Relaxed structures: CdInAlO4

Shear strain was applied to CdInAlO4 between [001] and [100]. The strain is the decrease of the right angle between them, in hundredths of a radian. Indices refer to the conventional cell of the ordered crystal (Imma). On the cubic axes of the simpler crystal in which Al and In aren't told apart, [001] is of the type <100> and [100] is of the type <110>. Only the atoms relaxed in the strained cells.

CdInAlO4 (Imma), +1.12% shear strain between [001] and [100], relaxed in PBE (Quantum ESPRESSO):
{"group": "C2/m", "cell": {"a": 10.77, "b": 6.422, "c": 6.083, "beta": 123.75}, "sites": [["Al", "2a", 0, 0, 0], ["Al", "2c", 0, 0, 0.5], ["Cd", "4i", 0.1195, 0.5, 0.8719], ["In", "4f", 0.25, 0.25, 0.5], ["O", "4i", 0.2163, 0, 0.7002], ["O", "4i", 0.2164, 0, 0.2313], ["O", "8j", 0.0055, 0.202, 0.2555]]}

CdInAlO4 (Imma), +2.25% shear strain between [001] and [100], relaxed in PBE (Quantum ESPRESSO):
{"group": "C2/m", "cell": {"a": 10.713, "b": 6.422, "c": 6.083, "beta": 123.3}, "sites": [["Al", "2a", 0, 0, 0], ["Al", "2c", 0, 0, 0.5], ["Cd", "4i", 0.1195, 0.5, 0.8743], ["In", "4f", 0.25, 0.25, 0.5], ["O", "4i", 0.2163, 0, 0.6996], ["O", "4i", 0.2164, 0, 0.2307], ["O", "8j", 0.0055, 0.202, 0.2556]]}

CdInAlO4 (Imma), +3.38% shear strain between [001] and [100], relaxed in PBE (Quantum ESPRESSO):
{"group": "C2/m", "cell": {"a": 10.657, "b": 6.422, "c": 6.084, "beta": 122.85}, "sites": [["Al", "2a", 0, 0, 0], ["Al", "2c", 0, 0, 0.5], ["Cd", "4i", 0.1194, 0.5, 0.8766], ["In", "4f", 0.25, 0.25, 0.5], ["O", "4i", 0.2163, 0, 0.6991], ["O", "4i", 0.2165, 0, 0.2302], ["O", "8j", 0.0054, 0.2021, 0.2557]]}
